Relaxed structures: VRh2Ga

One point defect at a time was put into VRh2Ga: Ga vacancy; V-on-Ga antisite; Ga-on-Rh antisite. The perfect cell has 32 atoms. Its lattice was held, and the atoms relaxed.

A neutral Ga vacancy in VRh2Ga (P4/mmm), 32-atom cell, relaxed in r2SCAN:
{"group": "I4/mmm", "cell": {"a": 7.934, "c": 13.699}, "sites": [["Ga", "2b", 0, 0, 0.5], ["Ga", "4c", 0, 0.5, 0], ["Ga", "8h", 0.2389, 0.2389, 0], ["Rh", "16n", 0, 0.2497, 0.1264], ["Rh", "16n", 0, 0.2498, 0.3778], ["V", "4d", 0, 0.5, 0.25], ["V", "4e", 0, 0, 0.2498], ["V", "8f", 0.25, 0.25, 0.25]]}

A neutral Ga vacancy in VRh2Ga (P4/mmm), 32-atom cell, relaxed in PBEsol:
{"group": "I4/mmm", "cell": {"a": 7.888, "c": 13.686}, "sites": [["Ga", "2b", 0, 0, 0.5], ["Ga", "4c", 0, 0.5, 0], ["Ga", "8h", 0.2385, 0.2385, 0], ["Rh", "16n", 0, 0.2495, 0.1269], ["Rh", "16n", 0, 0.2499, 0.3772], ["V", "4d", 0, 0.5, 0.25], ["V", "4e", 0, 0, 0.2499], ["V", "8f", 0.25, 0.25, 0.25]]}

A neutral Ga vacancy in VRh2Ga (P4/mmm), 32-atom cell, relaxed in r2SCAN+SOC:
{"group": "I4/mmm", "cell": {"a": 7.936, "c": 13.698}, "sites": [["Ga", "2b", 0, 0, 0.5], ["Ga", "4c", 0, 0.5, 0], ["Ga", "8h", 0.2389, 0.2389, 0], ["Rh", "16n", 0, 0.2497, 0.1264], ["Rh", "16n", 0, 0.2498, 0.3779], ["V", "4d", 0, 0.5, 0.25], ["V", "4e", 0, 0, 0.2498], ["V", "8f", 0.25, 0.25, 0.25]]}

A neutral V-on-Ga antisite in VRh2Ga (P4/mmm), 32-atom cell, relaxed in r2SCAN:
{"group": "I4/mmm", "cell": {"a": 7.934, "c": 13.699}, "sites": [["Ga", "2b", 0, 0, 0.5], ["Ga", "4c", 0, 0.5, 0], ["Ga", "8h", 0.249, 0.249, 0], ["Rh", "16n", 0, 0.2482, 0.1213], ["Rh", "16n", 0, 0.2507, 0.3767], ["V", "2a", 0, 0, 0], ["V", "4d", 0, 0.5, 0.25], ["V", "4e", 0, 0, 0.2507], ["V", "8f", 0.25, 0.25, 0.25]]}

A neutral V-on-Ga antisite in VRh2Ga (P4/mmm), 32-atom cell, relaxed in PBEsol:
{"group": "I4/mmm", "cell": {"a": 7.888, "c": 13.686}, "sites": [["Ga", "2b", 0, 0, 0.5], ["Ga", "4c", 0, 0.5, 0], ["Ga", "8h", 0.2483, 0.2483, 0], ["Rh", "16n", 0, 0.2482, 0.1224], ["Rh", "16n", 0, 0.2508, 0.3761], ["V", "2a", 0, 0, 0], ["V", "4d", 0, 0.5, 0.25], ["V", "4e", 0, 0, 0.2508], ["V", "8f", 0.25, 0.25, 0.25]]}

A neutral V-on-Ga antisite in VRh2Ga (P4/mmm), 32-atom cell, relaxed in r2SCAN+SOC:
{"group": "I4/mmm", "cell": {"a": 7.936, "c": 13.698}, "sites": [["Ga", "2b", 0, 0, 0.5], ["Ga", "4c", 0, 0.5, 0], ["Ga", "8h", 0.249, 0.249, 0], ["Rh", "16n", 0, 0.2483, 0.1213], ["Rh", "16n", 0, 0.2507, 0.3767], ["V", "2a", 0, 0, 0], ["V", "4d", 0, 0.5, 0.25], ["V", "4e", 0, 0, 0.2507], ["V", "8f", 0.25, 0.25, 0.25]]}

A neutral Ga-on-Rh antisite in VRh2Ga (P4/mmm), 32-atom cell, relaxed in r2SCAN:
{"group": "I4mm", "cell": {"a": 7.934, "c": 13.699}, "sites": [["Ga", "2a", 0, 0, 0.8959], ["Ga", "8d", 0, 0.2475, 0.2487], ["Ga", "8d", 0, 0.2501, 0.7481], ["Rh", "2a", 0, 0, 0.1151], ["Rh", "2a", 0, 0, 0.3687], ["Rh", "2a", 0, 0, 0.6274], ["Rh", "4b", 0, 0.5, 0.1286], ["Rh", "4b", 0, 0.5, 0.3704], ["Rh", "8c", 0.2455, 0.2455, 0.871], ["Rh", "8c", 0.2488, 0.2488, 0.6283], ["V", "8d", 0, 0.2415, 0.4978], ["V", "8d", 0, 0.2703, 0.0048]]}

A neutral Ga-on-Rh antisite in VRh2Ga (P4/mmm), 32-atom cell, relaxed in PBEsol:
{"group": "I4mm", "cell": {"a": 7.888, "c": 13.686}, "sites": [["Ga", "2a", 0, 0, 0.8947], ["Ga", "8d", 0, 0.2474, 0.2491], ["Ga", "8d", 0, 0.2503, 0.7477], ["Rh", "2a", 0, 0, 0.1172], ["Rh", "2a", 0, 0, 0.3709], ["Rh", "2a", 0, 0, 0.6259], ["Rh", "4b", 0, 0.5, 0.1277], ["Rh", "4b", 0, 0.5, 0.3714], ["Rh", "8c", 0.2454, 0.2454, 0.8715], ["Rh", "8c", 0.2488, 0.2488, 0.6275], ["V", "8d", 0, 0.2439, 0.4978], ["V", "8d", 0, 0.2681, 0.0048]]}

A neutral Ga-on-Rh antisite in VRh2Ga (P4/mmm), 32-atom cell, relaxed in r2SCAN+SOC:
{"group": "I4mm", "cell": {"a": 7.936, "c": 13.698}, "sites": [["Ga", "2a", 0, 0, 0.8958], ["Ga", "8d", 0, 0.2474, 0.2487], ["Ga", "8d", 0, 0.2501, 0.7481], ["Rh", "2a", 0, 0, 0.115], ["Rh", "2a", 0, 0, 0.3687], ["Rh", "2a", 0, 0, 0.6274], ["Rh", "4b", 0, 0.5, 0.1286], ["Rh", "4b", 0, 0.5, 0.3704], ["Rh", "8c", 0.2455, 0.2455, 0.871], ["Rh", "8c", 0.2488, 0.2488, 0.6283], ["V", "8d", 0, 0.2416, 0.4978], ["V", "8d", 0, 0.2702, 0.0048]]}
